Relaxed structures: Ir3Co4

Films of Ir3Co4 with (11-20) faces were cut to different thicknesses. Each has the bulk's composition, and bare surfaces. Indices refer to the conventional cell of the ordered crystal (R3m). On the cubic axes of the simpler crystal in which Co and Ir aren't told apart, (11-20) is of the type {110}. The in-plane lattice was held at the bulk's, and all atoms relaxed.

Ir3Co4 (R3m), spin-polarized, relaxed in r2SCAN (doubtful):
{"group": "R3m", "cell": {"a": 2.642, "c": 43.847}, "sites": [["Co", "3a", 0, 0, 0.2822], ["Co", "3a", 0, 0, 0.4299], ["Co", "3a", 0, 0, 0.571], ["Co", "3a", 0, 0, 0.8598], ["Ir", "3a", 0, 0, 0.1445], ["Ir", "3a", 0, 0, 0.7155], ["Ir", "3a", 0, 0, 0.997]]}

The (11-20) surface of Ir3Co4 (R3m), 3.9 Å film, spin-polarized, relaxed in PBEsol:
21
Lattice="14.4894 -0.0001 0 -0.4749 4.5186 0 0 0 15.6231" pbc="T T F"
Ir 2.012 0.961 6.563
Ir 14.159 2.223 6.56
Ir 5.945 2.936 6.586
Co 10.305 0.324 6.709
Co 8.202 1.674 6.698
Co 11.94 3.494 6.691
Co 3.728 4.207 6.656
Ir 6.188 0.673 7.812
Co 12.182 1.213 7.812
Co 3.976 1.948 7.812
Co 10.074 2.585 7.812
Ir 1.776 3.215 7.812
Co 7.953 3.943 7.812
Ir 13.917 4.491 7.812
Co 10.305 0.324 8.915
Co 8.202 1.674 8.925
Co 11.94 3.494 8.932
Ir 5.945 2.936 9.038
Co 3.728 4.207 8.967
Ir 2.012 0.961 9.06
Ir 14.159 2.223 9.063

The (11-20) surface of Ir3Co4 (R3m), 3.9 Å film, spin-polarized, relaxed in r2SCAN:
21
Lattice="14.6956 0.0107 0 -0.4783 4.5511 0 0 0 15.6231" pbc="T T F"
Ir 2.03 0.959 6.56
Ir 14.367 2.232 6.555
Ir 6.05 3.001 6.584
Co 10.452 0.323 6.723
Co 8.322 1.725 6.694
Co 12.118 3.491 6.688
Co 3.77 4.241 6.659
Ir 6.263 0.718 7.812
Co 12.391 1.169 7.812
Co 4.036 1.989 7.812
Co 10.228 2.599 7.812
Ir 1.777 3.226 7.812
Co 8.043 4.031 7.812
Ir 14.13 4.513 7.812
Co 10.452 0.323 8.9
Co 8.322 1.725 8.929
Co 12.118 3.491 8.935
Ir 6.05 3.001 9.039
Co 3.77 4.241 8.964
Ir 2.03 0.959 9.063
Ir 14.367 2.232 9.068

The (11-20) surface of Ir3Co4 (R3m), 5.2 Å film, spin-polarized, relaxed in PBEsol:
28
Lattice="14.4894 -0.0001 0 -0.4749 4.5186 0 0 0 16.9347" pbc="T T F"
Ir 2.033 0.992 6.594
Ir 14.13 2.247 6.594
Ir 5.963 2.898 6.641
Co 3.751 4.201 6.65
Co 10.302 0.325 6.824
Co 8.23 1.638 6.751
Co 11.89 3.512 6.752
Ir 1.78 3.247 7.645
Ir 13.913 4.511 7.628
Ir 6.194 0.641 7.654
Co 12.183 1.283 7.799
Co 3.977 1.933 7.802
Co 10.057 2.581 7.807
Co 7.95 3.88 7.784
Co 10.295 0.322 9.127
Co 11.945 3.543 9.136
Co 3.74 4.193 9.133
Co 8.187 1.621 9.15
Ir 2.017 0.988 9.29
Ir 14.15 2.251 9.307
Ir 5.957 2.9 9.281
Co 10.065 2.584 10.11
Co 12.128 1.253 10.183
Co 7.992 3.898 10.184
Ir 6.2 0.638 10.294
Co 3.989 1.942 10.284
Ir 1.796 3.251 10.34
Ir 13.892 4.506 10.341

The (11-20) surface of Ir3Co4 (R3m), 5.2 Å film, spin-polarized, relaxed in r2SCAN (doubtful):
28
Lattice="14.6956 0.0107 0 -0.4783 4.5511 0 0 0 16.9347" pbc="T T F"
Ir 2.078 1.019 6.585
Ir 14.311 2.286 6.587
Ir 6.054 2.913 6.605
Co 3.804 4.238 6.655
Co 10.448 0.322 6.844
Co 8.336 1.654 6.757
Co 12.082 3.543 6.756
Ir 14.613 0.026 7.612
Ir 1.773 3.281 7.618
Ir 6.29 0.637 7.68
Co 12.35 1.29 7.8
Co 4.04 1.976 7.789
Co 10.208 2.594 7.789
Co 8.071 3.889 7.778
Co 10.447 0.318 9.146
Co 12.111 3.565 9.134
Co 3.801 4.251 9.146
Co 8.31 1.613 9.157
Ir 2.012 1.006 9.317
Ir 14.373 2.301 9.323
Ir 6.051 2.913 9.255
Co 10.208 2.597 10.09
Co 12.321 1.267 10.178
Co 8.097 3.93 10.178
Ir 14.55 0.01 10.348
Ir 6.293 0.637 10.33
Co 4.043 1.963 10.279
Ir 1.839 3.294 10.35

The (11-20) surface of Ir3Co4 (R3m), 6.6 Å film, spin-polarized, relaxed in PBEsol:
35
Lattice="14.4894 -0.0001 0 -0.4749 4.5186 0 0 0 18.2463" pbc="T T F"
Ir 2.02 0.974 6.555
Ir 14.131 2.251 6.559
Ir 5.982 2.908 6.592
Co 3.758 4.2 6.667
Co 10.295 0.325 6.823
Co 8.233 1.647 6.772
Co 11.876 3.508 6.764
Ir 6.205 0.641 7.737
Ir 1.783 3.236 7.709
Ir 13.894 4.516 7.701
Co 12.161 1.275 7.828
Co 3.985 1.935 7.77
Co 7.965 3.889 7.835
Co 10.062 2.585 7.891
Co 10.303 0.33 9.123
Ir 2.048 0.981 9.123
Co 8.204 1.59 9.123
Ir 14.139 2.262 9.123
Ir 5.934 2.885 9.123
Co 11.947 3.598 9.123
Co 3.727 4.166 9.123
Co 12.161 1.275 10.419
Co 10.062 2.585 10.356
Co 7.965 3.889 10.411
Ir 6.205 0.641 10.509
Co 3.985 1.935 10.476
Ir 1.783 3.236 10.538
Ir 13.894 4.516 10.546
Co 10.295 0.325 11.423
Co 8.233 1.647 11.475
Co 11.876 3.508 11.482
Co 3.758 4.2 11.58
Ir 2.02 0.974 11.691
Ir 14.131 2.251 11.687
Ir 5.982 2.908 11.655

The (11-20) surface of Ir3Co4 (R3m), 6.6 Å film, spin-polarized, relaxed in r2SCAN (doubtful):
35
Lattice="14.6956 0.0107 0 -0.4783 4.5511 0 0 0 18.2463" pbc="T T F"
Ir 2.035 0.987 6.547
Ir 14.332 2.287 6.554
Ir 6.076 2.924 6.578
Co 3.814 4.242 6.664
Co 10.443 0.328 6.84
Co 8.349 1.678 6.772
Co 12.06 3.536 6.763
Ir 6.296 0.644 7.733
Ir 1.799 3.271 7.692
Ir 14.107 4.561 7.693
Co 12.348 1.281 7.825
Co 4.04 1.968 7.768
Co 8.069 3.918 7.841
Co 10.216 2.598 7.896
Co 10.436 0.332 9.123
Ir 2.072 0.997 9.123
Co 8.327 1.618 9.123
Ir 14.339 2.298 9.123
Ir 6.032 2.906 9.123
Co 12.104 3.63 9.123
Co 3.783 4.183 9.123
Co 12.348 1.281 10.421
Co 10.216 2.598 10.351
Co 8.069 3.918 10.406
Ir 6.296 0.644 10.513
Co 4.04 1.968 10.479
Ir 1.799 3.271 10.554
Ir 14.107 4.561 10.553
Co 10.443 0.328 11.406
Co 8.349 1.678 11.475
Co 12.06 3.536 11.483
Co 3.814 4.242 11.583
Ir 2.035 0.987 11.699
Ir 14.332 2.287 11.693
Ir 6.076 2.924 11.668
